Computed properties of Cu4Zn2Al (I4/mmm)

This crystal was derived from Au4Zn2Al (I4/mmm) by replacing Au by Cu.

Structure relaxed by r2SCAN in our DFT code. Relaxed separately: PBEsol (our DFT code) and the machine-learned potential MACE-MPA-0.

Computing times, on virtual CPUs of a shared AMD EPYC server
Method | k-points | One run
r2SCAN (our DFT code) | 9×9×9 | 49 s on 1 CPU
r2SCAN (VASP) | 9×9×9 | not given
PBEsol (our DFT code) | 9×9×9 | 39 s on 1 CPU
mBEEF (VASP) | 9×9×9 | not given
HSE06 (our DFT code) | 7×7×7 | 48 s on 4 CPUs
HISS+SOC (our DFT code) | 7×7×7 | 1.7 min on 16 CPUs
MACE-MPA-0 | n/a | under 1 s on 1 CPU
One run is the wall time to compute the 7-atom cell from scratch, at fixed geometry with those k-points, plus any analysis of its bands, orbitals and charges, which differs between methods.

The cell's proportions changed by 31% as it relaxed. The resistivity is only the part that phonons cause in a perfect, ordered crystal, by the Boltzmann equation with harmonic phonons and no thermal expansion. In tests, half of 74 compounds measured 1.1 to 2 times r2SCAN's value, or 1.2 to 2.1 times PBEsol's, in part from their defects. A quarter measured more, carbides often several times as much, and a few about a third less than was computed. The mean over directions is the inverse of the mean conductivity, and is near a polycrystal's value. The density of states is a broadened average over interpolated bands, and can be 20% or more from the value at the Fermi level itself.

Formation energy (eV/atom): r2SCAN gives −0.025, PBEsol gives −0.006, MACE-MPA-0 gives −0.010
Volume per atom (Å³): r2SCAN gives 13.58, PBEsol gives 13.44, MACE-MPA-0 gives 14.16
Resistivity from phonons at 300 K (mean over directions), in μΩ cm: PBEsol gives 6.50
Bulk modulus (GPa): PBEsol gives 122, MACE-MPA-0 gives 97
Density of states at E_F (states/eV per atom): r2SCAN gives 0.26, PBEsol gives 0.27

It has no band gap in r2SCAN. It has none in HSE06 or HISS+SOC either.

At 0 K, PBEsol finds no imaginary vibration in a supercell of 56 atoms.

data_Cu4Zn2Al
_symmetry_space_group_name_H-M 'I4/mmm'
_symmetry_Int_Tables_number 139
_cell_length_a 5.157
_cell_length_b 5.157
_cell_length_c 7.15
_cell_angle_alpha 90
_cell_angle_beta 90
_cell_angle_gamma 90
loop_
_atom_site_label
_atom_site_fract_x
_atom_site_fract_y
_atom_site_fract_z
Al1 0 0 0
Zn1 0 0.5 0
Cu1 0.25 0.25 0.25